HgZnS2 (P-6m2)

The starting structure is that of HgTe (Cmcm), with half of the Hg replaced by Zn and Te replaced by S in one ordered arrangement.

Structure relaxed by PBEsol in the program VASP. Also run on that structure: r2SCAN (VASP) and PBE (GPAW). Relaxed separately: the machine-learned potential MACE-MPA-0.

Computing times, on virtual CPUs of a shared server
Method | k-points | One run
PBEsol (VASP) | 6×10×10 | not given
PBE (GPAW) | 6×10×10 | 81 s on 2 CPUs
r2SCAN (VASP) | 6×10×10 | not given
MACE-MPA-0 | n/a | under 1 s on 1 CPU
One run is the wall time to compute the 4-atom cell from scratch, at fixed geometry with those k-points, plus any analysis of its bands, orbitals and charges, which differs between methods.

A machine-learned potential finds that this structure, once disturbed, distorts and gains at least 120 meV per atom. Spin-orbit coupling is left out of the properties listed below, though the crystal holds Hg. The formation energy's elemental references include the S8 molecule.

{"space_group": "P-6m2 (No. 187)", "abc_angstrom": [4.169, 4.169, 5.957], "angles": [90, 90, 120], "sites": [["S", "1e", 0.6667, 0.3333, 0], ["S", "1d", 0.3333, 0.6667, 0.5], ["Zn", "1c", 0.3333, 0.6667, 0], ["Hg", "1f", 0.6667, 0.3333, 0.5]]}

Zn has 5 S at 2.41 to 2.98 Å; Hg has 5 S at 2.41 to 2.98 Å.

Band gap (eV): PBEsol gives 0.00, r2SCAN gives 0.27, PBE gives 0.11
Formation energy (eV/atom): PBEsol gives −0.278, MACE-MPA-0 gives −0.264
Volume per atom (Å³): PBEsol gives 22.42, MACE-MPA-0 gives 23.47
Bulk modulus (GPa): MACE-MPA-0 gives 53
Highest TO phonon at Γ (cm⁻¹): MACE-MPA-0 gives 258

It has no band gap in PBEsol. Local-orbital LDA in the program SIESTA disagrees on the formation energy, giving −0.415 eV/atom.

At 0 K, local-orbital LDA in the program SIESTA finds it unstable, with imaginary vibration at the zone centre (down to 170i cm⁻¹).